Relaxed structures: WMoN2

Biaxial strain was applied to WMoN2 in the (10-10) plane. Positive strain is tensile. The atoms and the rest of the lattice relaxed, so that the only stress is the imposed one.

WMoN2 (P3m1), -2% biaxial strain in the (10-10) plane, relaxed in PBE (VASP):
{"group": "Cm", "cell": {"a": 5.249, "b": 2.879, "c": 6.232, "beta": 90.0}, "sites": [["Mo", "2a", 0.3378, 0, 0.348], ["N", "2a", 0.159, 0.5, 0.528], ["N", "2a", 0.341, 0, 0.0307], ["W", "2a", 0.1622, 0.5, 0.8434]]}

WMoN2 (P3m1), -1% biaxial strain in the (10-10) plane, relaxed in PBE (VASP):
{"group": "Cm", "cell": {"a": 5.159, "b": 2.909, "c": 6.295, "beta": 90.04}, "sites": [["Mo", "2a", 0.3355, 0, 0.347], ["N", "2a", 0.1638, 0.5, 0.529], ["N", "2a", 0.3364, 0, 0.0312], ["W", "2a", 0.1643, 0.5, 0.8427]]}

WMoN2 (P3m1), +1% biaxial strain in the (10-10) plane, relaxed in PBE (VASP):
{"group": "Cm", "cell": {"a": 5.031, "b": 2.967, "c": 6.422, "beta": 90.1}, "sites": [["Mo", "2a", 0.1689, 0.5, 0.3461], ["N", "2a", 0.1689, 0.5, 0.0311], ["N", "2a", 0.3311, 0, 0.5305], ["W", "2a", 0.3312, 0, 0.8422]]}

WMoN2 (P3m1), +2% biaxial strain in the (10-10) plane, relaxed in PBE (VASP):
{"group": "Cm", "cell": {"a": 4.974, "b": 2.997, "c": 6.486, "beta": 90.22}, "sites": [["Mo", "2a", 0.1709, 0.5, 0.3461], ["N", "2a", 0.1714, 0.5, 0.0309], ["N", "2a", 0.3285, 0, 0.5309], ["W", "2a", 0.3292, 0, 0.8421]]}

WMoN2 (P3m1), +2% biaxial strain in the (10-10) plane, other dimensions held, relaxed in PBE (VASP):
{"group": "Cm", "cell": {"a": 5.089, "b": 2.997, "c": 6.486, "beta": 90.0}, "sites": [["Mo", "2a", 0.169, 0.5, 0.3469], ["N", "2a", 0.1684, 0.5, 0.03], ["N", "2a", 0.3313, 0, 0.5306], ["W", "2a", 0.3314, 0, 0.8424]]}
